Relaxed structures: NiSi

The crystal structure of NiSi was changed from P213 to NiAs type, CsCl type, zinc blende or wurtzite. The composition was held, and the atoms and the lattice relaxed within each structure's symmetry.

NiSi (P63/mmc), started as NiAs type, unstable to distortion according to a learned potential, relaxed in BLYP (SIESTA):
{"group": "P6_3/mmc", "cell": {"a": 3.572, "c": 4.886}, "sites": [["Ni", "2a", 0, 0, 0], ["Si", "2c", "1/3", "2/3", 0.25]]}

NiSi (Pm-3m), unstable to distortion according to a learned potential, relaxed in r2SCAN (VASP):
{"group": "Pm-3m", "cell": {"a": 2.803}, "sites": [["Ni", "1a", 0, 0, 0], ["Si", "1b", 0.5, 0.5, 0.5]]}

NiSi (Pm-3m), unstable to distortion according to a learned potential, relaxed in BLYP (SIESTA):
{"group": "Pm-3m", "cell": {"a": 2.891}, "sites": [["Ni", "1a", 0, 0, 0], ["Si", "1b", 0.5, 0.5, 0.5]]}

NiSi (F-43m), unstable to distortion according to a learned potential, relaxed in BLYP (SIESTA):
{"group": "F-43m", "cell": {"a": 5.236}, "sites": [["Ni", "4a", 0, 0, 0], ["Si", "4d", 0.25, 0.25, 0.75]]}

NiSi (P63/mmc), started as wurtzite, unstable to distortion according to a learned potential, relaxed in BLYP (SIESTA):
{"group": "P6_3/mmc", "cell": {"a": 4.04, "c": 4.592}, "sites": [["Ni", "2d", "1/3", "2/3", 0.75], ["Si", "2c", "1/3", "2/3", 0.25]]}
